Relaxed structures: Ce2O3

One point defect at a time was put into Ce2O3: Ce vacancy; Cu interstitial. The perfect cell has 30 atoms. Its lattice was held, and the atoms relaxed.

A neutral Cu interstitial in Ce2O3 (P-3m1), 30-atom cell, spin-polarized, relaxed in PBEsol (VASP):
{"group": "P-31m", "cell": {"a": 6.562, "c": 11.867}, "sites": [["Ce", "6k", 0, 0.332, 0.8727], ["Ce", "6k", 0, 0.3346, 0.3675], ["Cu", "1b", 0, 0, 0.5], ["O", "2e", 0, 0, 0.2421], ["O", "4h", "1/3", "2/3", 0.2476], ["O", "6k", 0, 0.3341, 0.0704], ["O", "6k", 0, 0.347, 0.5747]]}
